Relaxed structures: Al3P2As

In Al3P2As, every Al atom was replaced by Ga or In. Each began in the structure of Al3P2As, and the atoms and the lattice relaxed within its symmetry.

Al3P2As (Imm2), relaxed in MS0 (VASP):
{"group": "Imm2", "cell": {"a": 3.927, "b": 11.777, "c": 5.551}, "sites": [["Al", "2a", 0, 0, 0.9884], ["Al", "4d", 0, 0.329, 0.0058], ["As", "2b", 0, 0.5, 0.7508], ["P", "4d", 0, 0.1675, 0.7496]]}

Ga3P2As (Imm2), relaxed in MS0 (VASP):
{"group": "Imm2", "cell": {"a": 3.912, "b": 11.766, "c": 5.519}, "sites": [["As", "2b", 0, 0.5, 0.7525], ["Ga", "2a", 0, 0, 0.9901], ["Ga", "4d", 0, 0.3269, 0.0047], ["P", "4d", 0, 0.1667, 0.7491]]}

In3P2As (Imm2), relaxed in MS0 (VASP):
{"group": "Imm2", "cell": {"a": 4.231, "b": 12.694, "c": 5.984}, "sites": [["As", "2b", 0, 0.5, 0.2489], ["In", "2a", 0, 0, 0.0095], ["In", "4d", 0, 0.3295, 0.9952], ["P", "4d", 0, 0.1673, 0.2507]]}

Ga3P2As (Imm2), held on the lattice of Al3P2As, relaxed in PBEsol (Quantum ESPRESSO):
{"group": "Imm2", "cell": {"a": 3.918, "b": 11.744, "c": 5.533}, "sites": [["As", "2b", 0, 0.5, 0.2492], ["Ga", "2a", 0, 0, 0.012], ["Ga", "4d", 0, 0.3286, 0.994], ["P", "4d", 0, 0.1674, 0.2504]]}

Ga3P2As (Imm2), held on the lattice of Al3P2As, relaxed in MS0 (VASP):
{"group": "Imm2", "cell": {"a": 3.927, "b": 11.777, "c": 5.551}, "sites": [["As", "2b", 0, 0.5, 0.752], ["Ga", "2a", 0, 0, 0.9905], ["Ga", "4d", 0, 0.3272, 0.0048], ["P", "4d", 0, 0.1668, 0.7489]]}
